Relaxed structures: TiRh2CuAl8

A uniaxial stress strained TiRh2CuAl8 along [001]. Positive strain is tensile. Indices refer to the conventional cell of the ordered crystal (Cmmm). The atoms and the rest of the lattice relaxed, so that the only stress is the imposed one.

TiRh2CuAl8 (Cmmm), -1.5% uniaxial strain along [001], relaxed in PBE (GPAW):
{"group": "Cmmm", "cell": {"a": 5.489, "b": 8.865, "c": 8.684}, "sites": [["Al", "4e", 0.25, 0.25, 0], ["Al", "4f", 0.25, 0.25, 0.5], ["Al", "8o", 0.2498, 0.5, 0.2471], ["Cu", "2a", 0, 0, 0], ["Rh", "2b", 0, 0.5, 0], ["Rh", "2c", 0, 0.5, 0.5], ["Ti", "2d", 0, 0, 0.5]]}

TiRh2CuAl8 (Cmmm), +1.5% uniaxial strain along [001], relaxed in PBE (GPAW):
{"group": "Cmmm", "cell": {"a": 5.44, "b": 8.879, "c": 8.948}, "sites": [["Al", "4e", 0.25, 0.25, 0], ["Al", "4f", 0.25, 0.25, 0.5], ["Al", "8o", 0.2499, 0, 0.2475], ["Cu", "2a", 0, 0, 0], ["Rh", "2b", 0, 0.5, 0], ["Rh", "2c", 0, 0.5, 0.5], ["Ti", "2d", 0, 0, 0.5]]}

TiRh2CuAl8 (Cmmm), +3% uniaxial strain along [001], relaxed in PBE (GPAW):
{"group": "Cmmm", "cell": {"a": 5.421, "b": 8.883, "c": 9.08}, "sites": [["Al", "4e", 0.25, 0.25, 0], ["Al", "4f", 0.25, 0.25, 0.5], ["Al", "8o", 0.2498, 0, 0.2477], ["Cu", "2a", 0, 0, 0], ["Rh", "2b", 0, 0.5, 0], ["Rh", "2c", 0, 0.5, 0.5], ["Ti", "2d", 0, 0, 0.5]]}

TiRh2CuAl8 (Cmmm), +3% uniaxial strain along [001], other dimensions held, relaxed in PBE (GPAW):
{"group": "Cmmm", "cell": {"a": 5.462, "b": 8.874, "c": 9.08}, "sites": [["Al", "4e", 0.25, 0.25, 0], ["Al", "4f", 0.25, 0.25, 0.5], ["Al", "8o", 0.25, 0, 0.2478], ["Cu", "2a", 0, 0, 0], ["Rh", "2b", 0, 0.5, 0], ["Rh", "2c", 0, 0.5, 0.5], ["Ti", "2d", 0, 0, 0.5]]}
